Relaxed structures: Zn4O3S

In Zn4O3S at 12 GPa, every Zn atom was replaced by Mg, Ca or Cd. Each began in the structure of Zn4O3S, and the atoms and the lattice relaxed at 12 GPa within its symmetry.

Zn4O3S (I-42m), at 12 GPa, relaxed in BEEF-vdW (VASP):
{"group": "I-42m", "cell": {"a": 4.744, "c": 9.24}, "sites": [["O", "2a", 0, 0, 0], ["O", "4d", 0, 0.5, 0.25], ["S", "2b", 0, 0, 0.5], ["Zn", "8i", 0.2243, 0.2243, 0.8636]]}

Zn4O3S (I-42m), at 12 GPa, relaxed in vdW-DF-cx (SIESTA):
{"group": "I-42m", "cell": {"a": 4.753, "c": 8.852}, "sites": [["O", "2a", 0, 0, 0], ["O", "4d", 0, 0.5, 0.25], ["S", "2b", 0, 0, 0.5], ["Zn", "8i", 0.2217, 0.2217, 0.8614]]}

Mg4O3S (I-42m), at 12 GPa, relaxed in r2SCAN (our DFT code):
{"group": "I-42m", "cell": {"a": 5.26, "c": 6.749}, "sites": [["Mg", "8i", 0.2123, 0.2123, 0.8364], ["O", "2a", 0, 0, 0], ["O", "4d", 0, 0.5, 0.25], ["S", "2b", 0, 0, 0.5]]}

Mg4O3S (I-42m), at 12 GPa, relaxed in PBEsol (our DFT code):
{"group": "I-42m", "cell": {"a": 5.277, "c": 6.672}, "sites": [["Mg", "8i", 0.2125, 0.2125, 0.8355], ["O", "2a", 0, 0, 0], ["O", "4d", 0, 0.5, 0.25], ["S", "2b", 0, 0, 0.5]]}

Mg4O3S (I-42m), at 12 GPa, relaxed in BEEF-vdW (VASP):
{"group": "I-42m", "cell": {"a": 5.29, "c": 6.866}, "sites": [["Mg", "8i", 0.2134, 0.2134, 0.8391], ["O", "2a", 0, 0, 0], ["O", "4d", 0, 0.5, 0.25], ["S", "2b", 0, 0, 0.5]]}

Mg4O3S (I-42m), at 12 GPa, relaxed in vdW-DF-cx (SIESTA):
{"group": "I-42m", "cell": {"a": 5.346, "c": 6.66}, "sites": [["Mg", "8i", 0.2131, 0.2131, 0.836], ["O", "2a", 0, 0, 0], ["O", "4d", 0, 0.5, 0.25], ["S", "2b", 0, 0, 0.5]]}

Ca4O3S (I-42m), at 12 GPa, relaxed in r2SCAN (our DFT code):
{"group": "I-42m", "cell": {"a": 6.013, "c": 6.872}, "sites": [["Ca", "8i", 0.2165, 0.2165, 0.8326], ["O", "2a", 0, 0, 0], ["O", "4d", 0, 0.5, 0.25], ["S", "2b", 0, 0, 0.5]]}

Ca4O3S (I-42m), at 12 GPa, relaxed in PBEsol (our DFT code):
{"group": "I-42m", "cell": {"a": 5.976, "c": 6.793}, "sites": [["Ca", "8i", 0.2167, 0.2167, 0.8331], ["O", "2a", 0, 0, 0], ["O", "4d", 0, 0.5, 0.25], ["S", "2b", 0, 0, 0.5]]}

Ca4O3S (I-42m), at 12 GPa, relaxed in BEEF-vdW (VASP):
{"group": "I-42m", "cell": {"a": 6.055, "c": 6.954}, "sites": [["Ca", "8i", 0.2174, 0.2174, 0.8345], ["O", "2a", 0, 0, 0], ["O", "4d", 0, 0.5, 0.25], ["S", "2b", 0, 0, 0.5]]}

Ca4O3S (I-42m), at 12 GPa, relaxed in vdW-DF-cx (SIESTA):
{"group": "I-42m", "cell": {"a": 6.021, "c": 6.761}, "sites": [["Ca", "8i", 0.2175, 0.2175, 0.8335], ["O", "2a", 0, 0, 0], ["O", "4d", 0, 0.5, 0.25], ["S", "2b", 0, 0, 0.5]]}

Cd4O3S (I-42m), at 12 GPa, relaxed in r2SCAN (our DFT code):
{"group": "I-42m", "cell": {"a": 5.852, "c": 6.821}, "sites": [["Cd", "8i", 0.2244, 0.2244, 0.8426], ["O", "2a", 0, 0, 0], ["O", "4d", 0, 0.5, 0.25], ["S", "2b", 0, 0, 0.5]]}

Cd4O3S (I-42m), at 12 GPa, relaxed in PBEsol (our DFT code):
{"group": "I-42m", "cell": {"a": 5.833, "c": 6.725}, "sites": [["Cd", "8i", 0.2253, 0.2253, 0.8434], ["O", "2a", 0, 0, 0], ["O", "4d", 0, 0.5, 0.25], ["S", "2b", 0, 0, 0.5]]}

Cd4O3S (I-42m), at 12 GPa, relaxed in BEEF-vdW (VASP):
{"group": "I-42m", "cell": {"a": 5.935, "c": 6.974}, "sites": [["Cd", "8i", 0.2258, 0.2258, 0.8461], ["O", "2a", 0, 0, 0], ["O", "4d", 0, 0.5, 0.25], ["S", "2b", 0, 0, 0.5]]}

Cd4O3S (I-42m), at 12 GPa, relaxed in vdW-DF-cx (SIESTA):
{"group": "I-42m", "cell": {"a": 5.909, "c": 6.632}, "sites": [["Cd", "8i", 0.2258, 0.2258, 0.8445], ["O", "2a", 0, 0, 0], ["O", "4d", 0, 0.5, 0.25], ["S", "2b", 0, 0, 0.5]]}
